Relaxed structures: AgZn

In AgZn, a fraction x of the Zn atoms was replaced by Li. Every composition used one cell of 8 atoms with 4 of these sites, and the atoms and the lattice relaxed.

AgZn (Pm-3m), relaxed in AM05 (SIESTA):
{"group": "Pm-3m", "cell": {"a": 3.108}, "sites": [["Ag", "1a", 0, 0, 0], ["Zn", "1b", 0.5, 0.5, 0.5]]}

Ag4LiZn3 (Im-3m), relaxed in PBEsol (GPAW):
{"group": "Im-3m", "cell": {"a": 6.214}, "sites": [["Ag", "8c", 0.25, 0.25, 0.25], ["Li", "2a", 0, 0, 0], ["Zn", "6b", 0, 0, 0.5]]}

Ag4LiZn3 (Im-3m), relaxed in AM05 (SIESTA):
{"group": "Im-3m", "cell": {"a": 6.202}, "sites": [["Ag", "8c", 0.25, 0.25, 0.25], ["Li", "2a", 0, 0, 0], ["Zn", "6b", 0, 0, 0.5]]}

Ag2LiZn (P4/mmm), relaxed in r2SCAN (VASP):
{"group": "P4/mmm", "cell": {"a": 4.413, "c": 3.135}, "sites": [["Ag", "2f", 0, 0.5, 0], ["Li", "1b", 0, 0, 0.5], ["Zn", "1d", 0.5, 0.5, 0.5]]}

Ag2LiZn (P4/mmm), relaxed in PBEsol (GPAW):
{"group": "P4/mmm", "cell": {"a": 4.382, "c": 3.112}, "sites": [["Ag", "2f", 0, 0.5, 0], ["Li", "1b", 0, 0, 0.5], ["Zn", "1d", 0.5, 0.5, 0.5]]}

Ag2LiZn (P4/mmm), relaxed in AM05 (SIESTA):
{"group": "P4/mmm", "cell": {"a": 4.404, "c": 3.058}, "sites": [["Ag", "2f", 0, 0.5, 0], ["Li", "1b", 0, 0, 0.5], ["Zn", "1d", 0.5, 0.5, 0.5]]}

Ag4Li3Zn (Im-3m), relaxed in PBEsol (GPAW):
{"group": "Im-3m", "cell": {"a": 6.203}, "sites": [["Ag", "8c", 0.25, 0.25, 0.25], ["Li", "6b", 0, 0, 0.5], ["Zn", "2a", 0, 0, 0]]}

Ag4Li3Zn (Im-3m), relaxed in AM05 (SIESTA):
{"group": "Im-3m", "cell": {"a": 6.191}, "sites": [["Ag", "8c", 0.25, 0.25, 0.25], ["Li", "6b", 0, 0, 0.5], ["Zn", "2a", 0, 0, 0]]}

AgLi (Pm-3m), relaxed in r2SCAN (VASP):
{"group": "Pm-3m", "cell": {"a": 3.127}, "sites": [["Ag", "1a", 0, 0, 0], ["Li", "1b", 0.5, 0.5, 0.5]]}
